Relaxed structures: MnCoSb6

One point defect at a time was put into MnCoSb6: Mn vacancy; Co-on-Mn antisite; Sb vacancy (site 1 of 4). The perfect cell has 32 atoms. Its lattice was held, and the atoms relaxed.

A neutral Mn vacancy in MnCoSb6 (C2/m), 32-atom cell, spin-polarized, relaxed in PBEsol:
31
Lattice="6.3922 0 -6.4611 0 -9.0892 0 -6.4057 0 -6.4745" pbc="T T T"
Sb 0.966 -6.045 -11.877
Sb -2.12 -7.649 -10.757
Sb -2.119 -1.437 -10.752
Sb 1.08 -0.006 -9.752
Co -0.01 -6.817 -9.702
Sb -1.1 -4.539 -9.651
Co -0.01 -2.272 -9.702
Sb 2.099 -3.107 -8.651
Sb 2.1 -5.985 -8.647
Sb -4.25 -1.486 -8.636
Sb 3.215 -9.085 -7.626
Sb -3.231 -4.49 -7.638
Sb -0.987 -7.588 -7.527
Sb -1.063 -1.51 -7.518
Mn -3.206 -6.817 -6.471
Mn 3.193 -6.817 -6.464
Mn 3.193 -2.272 -6.464
Sb 0.985 -7.57 -5.414
Sb -5.35 -3.035 -5.424
Sb 0.98 -1.498 -5.402
Sb 3.17 -4.549 -5.303
Sb -3.182 -0.054 -5.305
Sb -2.134 -5.997 -4.274
Sb -2.162 -3.058 -4.306
Sb 1.077 -4.546 -3.314
Sb -1.083 -9.088 -3.154
Co -0.003 -6.817 -3.234
Co -0.003 -2.272 -3.234
Sb 2.127 -7.636 -2.194
Sb -0.992 -6.063 -1.054
Sb -0.987 -3.047 -1.066

A neutral Co-on-Mn antisite in MnCoSb6 (C2/m), 32-atom cell, spin-polarized, relaxed in PBEsol:
32
Lattice="6.3922 0 -6.4611 0 -9.0892 0 -6.4057 0 -6.4745" pbc="T T T"
Sb 0.974 -6.032 -11.881
Sb 1.004 -3.012 -11.899
Sb -2.127 -7.655 -10.743
Sb -2.139 -1.444 -10.722
Sb 1.08 -0.004 -9.774
Co -0.01 -6.817 -9.702
Co -0.01 -2.272 -9.702
Sb -1.1 -4.541 -9.629
Sb 2.107 -5.979 -8.66
Sb 2.119 -3.1 -8.681
Sb -4.285 -1.457 -8.614
Sb 3.208 -9.085 -7.647
Sb -3.179 -4.51 -7.609
Sb -0.994 -7.602 -7.523
Sb -1.025 -1.533 -7.504
Mn -3.206 -6.817 -6.471
Mn 3.193 -6.817 -6.464
Co -3.206 -2.272 -6.471
Mn 3.193 -2.272 -6.464
Sb 0.981 -7.579 -5.414
Sb 0.978 -1.511 -5.408
Sb 3.178 -4.549 -5.282
Sb -3.233 -0.035 -5.333
Sb -2.12 -5.986 -4.288
Sb -2.127 -3.087 -4.329
Sb 1.099 -4.541 -3.28
Co -0.003 -6.817 -3.234
Co -0.003 -2.272 -3.234
Sb -1.106 -0.004 -3.188
Sb 2.114 -7.648 -2.18
Sb -0.988 -6.055 -1.054
Sb -0.985 -3.033 -1.06

A neutral Sb vacancy (site 1 of 4) in MnCoSb6 (C2/m), 32-atom cell, spin-polarized, relaxed in PBEsol:
31
Lattice="6.3922 0 -6.4611 0 -9.0892 0 -6.4057 0 -6.4745" pbc="T T T"
Sb -2.118 -7.659 -10.742
Sb -2.119 -1.442 -10.707
Co 0.023 -2.312 -9.815
Co -0.002 -6.81 -9.698
Sb -1.09 -4.526 -9.7
Sb 1.031 -0.03 -9.715
Sb 2.139 -6.004 -8.674
Sb 2.049 -3.131 -8.659
Sb -3.176 -4.586 -7.663
Sb 3.176 -0.006 -7.63
Sb -0.953 -7.225 -7.473
Sb 5.381 -3.04 -7.48
Mn -3.15 -6.834 -6.482
Mn 3.194 -6.84 -6.461
Mn -2.979 -2.231 -6.525
Mn 3.067 -2.266 -6.416
Sb 0.623 -1.559 -5.589
Sb -5.359 -3.052 -5.462
Sb 0.982 -7.633 -5.397
Sb -5.361 -6.067 -5.439
Sb -3.182 -9.046 -5.252
Sb 3.144 -4.579 -5.284
Sb -2.097 -6.011 -4.291
Sb -2.118 -3.129 -4.198
Sb 1.074 -4.546 -3.283
Co 0.009 -6.83 -3.209
Co -0.005 -2.277 -3.193
Sb -1.076 -0.009 -3.124
Sb 2.133 -7.655 -2.159
Sb 2.123 -1.446 -2.232
Sb -0.977 -6.049 -1.034
